Computed properties of WTa3O8 (Pmmm)

This crystal was modelled from WV3O8 (Pmmm; itself made from VO2 by substitution) by replacing V by Ta.

Structure relaxed by PBE in the program VASP. Also run on that structure: LAK (VASP). Relaxed separately: the machine-learned potential PET-OMat-S.

Computing times, on virtual CPUs of a shared server
Method | k-points | One run
PBE (VASP) | 11×5×5 | 2.6 min on 2 CPUs
LAK (VASP) | 11×5×5 | 3.5 min on 4 CPUs
PET-OMat-S | n/a | under 1 s on 1 CPU
One run is the wall time to compute the 12-atom cell from scratch, at fixed geometry with those k-points, plus any analysis of its bands, orbitals and charges, which differs between methods.

A machine-learned potential finds that this structure, once disturbed, distorts and gains at least 11 meV per atom. The density of states is a broadened average over interpolated bands, and can be 20% or more from the value at the Fermi level itself.

The crystal is orthorhombic (Pmmm). Its primitive cell in POSCAR format:
WTa3O8
1.0
0 0 -2.8455
0 -7.0761 0
-7.0627 0 0
O Ta W
8 3 1
Direct
0 0 0.7144
0 0 0.2856
0.5 0.2862 0.5
0.5 0.7138 0.5
0 0.5 0.2152
0 0.5 0.7848
0.5 0.7874 0
0.5 0.2126 0
0 0 0
0.5 0 0.5
0.5 0.5 0
0 0.5 0.5

Formation energy (eV/atom): PBE gives −2.381
Volume per atom (Å³): PBE gives 11.85, PET-OMat-S gives 12.23
Bulk modulus (GPa): PET-OMat-S gives 221
Density of states within 0.4 eV of E_F (states/eV per atom): PBE gives 0.44, LAK gives 0.39

It has no band gap in PBE, and the states at the Fermi level are mainly Ta d and W d.

At 0 K, PET-OMat-S finds it unstable, with imaginary vibration in a supercell of 24 atoms (down to 146i cm⁻¹).